Computed properties of Pt2PdNi6 (P42/mnm)

The starting structure is a calculated one from the Alexandria database (agm005678923).

Method
The DFT code relaxed the cell in PBEsol, with the DFT code's soft PAW datasets, plane waves to 420 eV, Gaussian smearing of 0.1 eV. A copy was also relaxed with the machine-learned potential PET-OMat-S and r2SCAN.

Computing times, on virtual CPUs of a shared AMD EPYC server
Method | k-points | One run
PBEsol | 5×5×9 | 1.7 min on 2 CPUs
r2SCAN | 5×5×9 | 58 s on 4 CPUs
PET-OMat-S | n/a | under 1 s on 1 CPU
PBEsol+DMFT (w2dynamics) | 10×4×4 | not given
One run is the wall time to compute the 18-atom cell from scratch, at fixed geometry with those k-points, plus any analysis of its bands, orbitals and charges, which differs between methods. DMFT's k-points and times are for primitive cells, which can have fewer atoms, and one run covers its bands and all the iterations of its loop.

The density of states is a broadened average over interpolated bands, and can be 20% or more from the value at the Fermi level itself. The spins were started parallel, and another order may lie lower.

Structure
The crystal is tetragonal (P42/mnm). Its primitive cell in extended XYZ format, in Å:
18
Lattice="7.6615 0 0 0 7.6615 0 0 0 3.6819" pbc="T T T"
Ni 2.569 2.569 0
Ni 5.093 5.093 0
Ni 1.262 6.399 1.841
Ni 6.399 1.262 1.841
Ni 0.055 2.619 0
Ni 7.606 5.043 0
Ni 1.212 3.886 1.841
Ni 6.45 3.775 1.841
Ni 3.886 1.212 1.841
Ni 3.775 6.45 1.841
Ni 5.043 7.606 0
Ni 2.619 0.055 0
Pd 0 0 0
Pd 3.831 3.831 1.841
Pt 2.474 5.187 0
Pt 5.187 2.474 0
Pt 6.305 6.305 1.841
Pt 1.357 1.357 1.841

Properties
Property | PBEsol | PET-OMat-S | r2SCAN
Formation energy (eV/atom) | −0.037 | −0.049 | −0.063
Spin moment per atom (μB) | 0.57 | n/a | 0.65
Volume per atom (Å³) | 12.01 | 12.47 | 12.26
Bulk modulus (GPa) | 235 | 204 | 209
Density of states within 0.4 eV of E_F (states/eV per atom) | 1.46 | n/a | 1.04
Shear modulus (GPa) | 96 | 80 | 86

It has no band gap in PBEsol, and the states at the Fermi level are mainly Ni d. Dynamical mean-field theory (PBEsol+DMFT in w2dynamics; U = 8.5 eV and J = 0.93 eV on Ni d; U = 5.1 eV and J = 0.7 eV on Pd d) describes the paramagnet at 600 K. Such results depend on U and J. The paramagnet is a Fermi liquid. It has a mass enhancement of 2.0 and no large unscreened d moment.

Stability
At 0 K, PBEsol finds no imaginary vibration at the zone centre.